Relaxed structures: Sr2MgGa3Al4

In Sr2MgGa3Al4, one Sr atom in 6 was replaced by Ca or Ba. All runs used one cell of 30 atoms, in which the atoms and the lattice relaxed.

Sr2MgGa3Al4 (C222), relaxed in r2SCAN:
{"group": "C222", "cell": {"a": 6.225, "b": 6.229, "c": 11.301}, "sites": [["Al", "2c", 0, 0.5, 0.5], ["Al", "2d", 0, 0, 0.5], ["Al", "4k", 0.25, 0.25, 0.8581], ["Ga", "2b", 0, 0.5, 0], ["Ga", "4k", 0.25, 0.25, 0.6312], ["Mg", "2a", 0, 0, 0], ["Sr", "4k", 0.25, 0.25, 0.2576]]}

Sr2MgGa3Al4 (C222), relaxed in PBEsol:
{"group": "C222", "cell": {"a": 6.175, "b": 6.178, "c": 11.26}, "sites": [["Al", "2c", 0, 0.5, 0.5], ["Al", "2d", 0, 0, 0.5], ["Al", "4k", 0.25, 0.25, 0.8575], ["Ga", "2b", 0, 0.5, 0], ["Ga", "4k", 0.25, 0.25, 0.6317], ["Mg", "2a", 0, 0, 0], ["Sr", "4k", 0.25, 0.25, 0.2581]]}

Sr2MgGa3Al4 (C222), relaxed in HSE06:
{"group": "C222", "cell": {"a": 6.239, "b": 6.243, "c": 11.339}, "sites": [["Al", "2c", 0, 0.5, 0.5], ["Al", "2d", 0, 0, 0.5], ["Al", "4k", 0.25, 0.25, 0.8581], ["Ga", "2b", 0, 0.5, 0], ["Ga", "4k", 0.25, 0.25, 0.6318], ["Mg", "2a", 0, 0, 0], ["Sr", "4k", 0.25, 0.25, 0.2576]]}

Ca substituting for Sr in Sr2MgGa3Al4 (C222), 1 in 6, relaxed in r2SCAN:
30
Lattice="4.3861 4.3813 0 -8.7713 4.3805 0 0 0 11.2971" pbc="T T T"
Mg -0.012 0.009 0.008
Ga -2.194 2.18 0.003
Ga 2.194 2.201 0.003
Mg -4.386 4.381 0.014
Mg 0.012 4.372 0.008
Ga -2.192 6.571 0.018
Al -2.173 4.347 1.611
Al -6.598 4.414 1.611
Al 2.193 4.381 1.625
Ca 0 2.191 2.918
Sr -4.377 6.572 2.907
Sr -0.008 6.571 2.907
Ga -6.593 4.401 4.156
Ga -2.178 4.361 4.156
Ga 2.193 4.381 4.155
Al -0.004 0.01 5.638
Al -2.184 2.185 5.64
Al 2.184 2.196 5.64
Al -4.386 4.381 5.64
Al 0.004 4.371 5.638
Al -2.192 6.571 5.638
Ga 0 2.191 7.136
Ga -4.384 6.574 7.128
Ga -0.001 6.569 7.128
Sr -6.576 4.383 8.383
Sr -2.195 4.379 8.383
Sr 2.193 4.381 8.387
Al 0 2.191 9.692
Al -4.378 6.572 9.696
Al -0.007 6.57 9.696

Ca substituting for Sr in Sr2MgGa3Al4 (C222), 1 in 6, relaxed in PBEsol:
30
Lattice="4.3545 4.347 0 -8.7043 4.3423 0 0 0 11.2582" pbc="T T T"
Mg -0.01 0.007 0.008
Ga -2.179 2.162 0.001
Ga 2.18 2.183 0.001
Mg -4.351 4.344 0.015
Mg 0.011 4.338 0.008
Ga -2.174 6.517 0.022
Al -2.156 4.312 1.611
Al 2.178 4.346 1.621
Al -6.547 4.376 1.611
Ca 0.001 2.173 2.915
Sr -4.343 6.518 2.902
Sr -0.005 6.517 2.902
Ga -2.162 4.325 4.137
Ga 2.178 4.346 4.135
Ga -6.541 4.363 4.137
Al -0.003 0.009 5.619
Al -2.168 2.166 5.623
Al 2.17 2.179 5.623
Al -4.351 4.344 5.618
Al 0.005 4.336 5.619
Al -2.174 6.517 5.616
Ga 0.001 2.173 7.118
Ga -4.348 6.519 7.109
Ga 0 6.516 7.109
Sr -6.525 4.346 8.349
Sr -2.177 4.342 8.349
Sr 2.178 4.346 8.355
Al 0.001 2.173 9.653
Al -4.341 6.517 9.656
Al -0.007 6.518 9.656

Ca substituting for Sr in Sr2MgGa3Al4 (C222), 1 in 6, relaxed in HSE06:
30
Lattice="4.3985 4.3934 0 -8.7938 4.3901 0 0 0 11.3336" pbc="T T T"
Mg -0.009 0.007 0.007
Ga -2.201 2.187 0.002
Ga 2.202 2.206 0.002
Mg -4.396 4.391 0.013
Mg 0.011 4.386 0.007
Ga -2.197 6.588 0.018
Al -6.613 4.422 1.615
Al -2.179 4.361 1.615
Al 2.2 4.393 1.625
Ca 0.001 2.196 2.922
Sr -4.388 6.589 2.918
Sr -0.006 6.587 2.918
Ga -6.609 4.411 4.165
Ga -2.184 4.372 4.165
Ga 2.2 4.393 4.163
Al -0.004 0.009 5.659
Al -2.19 2.19 5.661
Al 2.191 2.202 5.661
Al -4.396 4.391 5.657
Al 0.005 4.383 5.659
Al -2.197 6.588 5.655
Ga 0.001 2.196 7.166
Ga -4.394 6.59 7.156
Ga 0 6.586 7.156
Sr -6.593 4.393 8.41
Sr -2.2 4.39 8.41
Sr 2.2 4.393 8.416
Al 0.001 2.196 9.726
Al -4.388 6.588 9.727
Al -0.006 6.588 9.727

Ba substituting for Sr in Sr2MgGa3Al4 (C222), 1 in 6, relaxed in r2SCAN:
30
Lattice="4.4217 4.4252 0 -8.8526 4.4344 0 0 0 11.3206" pbc="T T T"
Al -6.623 4.402 1.598
Al 2.209 4.427 1.582
Al -2.233 4.461 1.598
Sr -4.419 2.219 2.919
Ba -0.002 2.214 2.914
Sr -4.437 6.644 2.919
Ga -6.623 4.409 4.184
Ga 2.209 4.427 4.193
Ga -2.233 4.453 4.184
Al -2.226 2.226 5.67
Al -4.428 4.431 5.671
Al -0.011 4.441 5.67
Al -6.63 6.637 5.67
Al -2.217 6.644 5.673
Al -4.423 8.847 5.67
Ga -0.002 2.214 7.138
Ga -4.426 2.22 7.151
Ga -4.43 6.643 7.151
Sr -6.643 4.431 8.409
Sr -2.213 4.431 8.409
Sr 2.209 4.427 8.402
Al -4.419 2.217 9.712
Al -0.002 2.214 9.712
Al -4.437 6.646 9.712
Ga -2.215 2.226 11.312
Mg -4.428 4.431 11.308
Mg -0.016 4.435 11.312
Ga -6.64 6.637 11.312
Ga -2.217 6.644 11.303
Mg -4.418 8.852 11.312

Ba substituting for Sr in Sr2MgGa3Al4 (C222), 1 in 6, relaxed in PBEsol:
30
Lattice="4.3841 4.391 0 -8.7743 4.3969 0 0 0 11.2636" pbc="T T T"
Al -6.567 4.367 1.598
Al -2.209 4.423 1.598
Al 2.191 4.392 1.586
Sr -4.381 2.201 2.91
Ba -0.001 2.196 2.907
Sr -4.396 6.589 2.91
Ga -6.565 4.373 4.158
Ga -2.211 4.416 4.158
Ga 2.191 4.392 4.165
Al -2.205 2.207 5.638
Al -4.388 4.395 5.645
Al -0.01 4.404 5.64
Al -6.571 6.583 5.638
Al -2.196 6.59 5.647
Al -4.383 8.776 5.64
Ga -4.385 2.2 7.119
Ga -0.001 2.196 7.104
Ga -4.391 6.59 7.119
Sr -6.584 4.393 8.361
Sr -2.193 4.396 8.361
Sr 2.191 4.392 8.353
Al -4.377 2.197 9.658
Al -0.001 2.196 9.654
Al -4.399 6.592 9.658
Ga -2.196 6.59 11.242
Ga -2.192 2.206 11.257
Mg -8.764 4.393 11.255
Mg -4.388 4.395 11.25
Mg -0.012 4.397 11.255
Ga -6.584 6.583 11.257

Ba substituting for Sr in Sr2MgGa3Al4 (C222), 1 in 6, relaxed in HSE06:
30
Lattice="4.4299 4.4342 0 -8.869 4.4434 0 0 0 11.3502" pbc="T T T"
Al -6.638 4.414 1.602
Al 2.213 4.436 1.59
Al -2.234 4.467 1.602
Sr -4.428 2.224 2.926
Ba -0.002 2.219 2.928
Sr -4.444 6.657 2.926
Ga -6.636 4.42 4.188
Ga 2.213 4.436 4.195
Ga -2.236 4.461 4.188
Al -2.228 2.23 5.681
Al -4.436 4.44 5.685
Al -0.011 4.448 5.682
Al -6.644 6.651 5.681
Al -2.221 6.657 5.687
Al -4.432 8.867 5.682
Ga -4.433 2.223 7.174
Ga -0.002 2.219 7.162
Ga -4.439 6.657 7.174
Sr -6.655 4.44 8.431
Sr -2.217 4.441 8.431
Sr 2.213 4.436 8.422
Al -4.426 2.22 9.74
Al -0.002 2.219 9.737
Al -4.446 6.66 9.74
Ga -2.217 2.229 11.345
Mg -8.859 4.439 11.343
Mg -4.436 4.44 11.338
Mg -0.013 4.442 11.343
Ga -6.655 6.652 11.345
Ga -2.221 6.657 11.333
